Computed properties of Ni2InSb (Pmn21)

The starting structure is that of NiGe (Pnma), with Ge replaced by equal parts of In and Sb in one ordered arrangement.

The geometry is from PBEsol (VASP, 450 eV cutoff) under symmetry constraints. Values from the machine-learned potential MACE-MPA-0 follow a separate relaxation.

Computing times, on virtual CPUs of a shared server
Method | k-points | One run
PBEsol (VASP) | 9×6×7 | 3.9 min on 1 CPU
MACE-MPA-0 | n/a | under 1 s on 1 CPU
One run is the wall time to compute the 8-atom cell from scratch, at fixed geometry with those k-points, plus any analysis of its bands, orbitals and charges, which differs between methods.

The density of states is a broadened average over interpolated bands, and can be 20% or more from the value at the Fermi level itself. The properties listed below are for a state with no moment on Ni.

{"space_group": "Pmn21 (No. 31)", "abc_angstrom": [3.838, 6.102, 5.484], "angles": [90, 90, 90], "sites": [["Ni", "2a", 0, 0.7507, 0.842], ["Ni", "2a", 0, 0.2899, 0.6676], ["In", "2a", 0, 0.9422, 0.3772], ["Sb", "2a", 0, 0.4195, 0.1132]]}

At 0 K, MACE-MPA-0 finds no imaginary vibration in a supercell of 64 atoms.

Method | Formation energy (eV/atom) | Volume per atom (Å³) | Bulk modulus (GPa) | Density of states at E_F (states/eV per atom)
PBEsol | −0.195 | 16.05 | n/a | 0.38
MACE-MPA-0 | −0.143 | 16.78 | 93 | n/a

It has no band gap in PBEsol, and the states at the Fermi level are mainly Ni d.